Relaxed structures: TiSnSe4

In a sheet of TiSnSe4, every Ti atom was replaced by Zr or Mo. Each began in the structure of TiSnSe4, and the atoms and the in-plane lattice relaxed within its symmetry.

A sheet of ZrSnSe4, relaxed in LDA (CP2K):
6
Lattice="3.6935 0 0 0 6.6086 0 0 0 16.2198" pbc="T T F"
Se 1.847 1.056 6.518
Se 0 4.424 6.536
Zr 0 0 8.11
Sn 1.847 3.304 8.11
Se 0 2.185 9.684
Se 1.847 5.552 9.701

A sheet of MoSnSe4, unstable to distortion according to a learned potential, relaxed in rSCAN (GPAW):
6
Lattice="3.5902 0 0 0 6.7465 0 0 0 16.178" pbc="T T F"
Se 1.795 1.082 6.588
Se 0 4.752 6.559
Mo 0 0 8.089
Sn 1.795 3.373 8.089
Se 0 1.994 9.619
Se 1.795 5.664 9.589

A sheet of MoSnSe4, unstable to distortion according to a learned potential, relaxed in LDA (CP2K):
6
Lattice="3.4524 0 0 0 6.7414 0 0 0 16.178" pbc="T T F"
Se 0 4.796 6.537
Se 1.726 1.111 6.586
Mo 0 0 8.089
Sn 1.726 3.371 8.089
Se 0 1.946 9.641
Se 1.726 5.63 9.592

A sheet of ZrSnSe4, held on the lattice of TiSnSe4, relaxed in LDA (CP2K):
6
Lattice="3.5583 0 0 0 6.4578 0 0 0 16.1264" pbc="T T F"
Se 1.779 1.045 6.423
Se 0 4.337 6.444
Zr 0 0 8.063
Sn 1.779 3.229 8.063
Se 0 2.121 9.683
Se 1.779 5.413 9.703
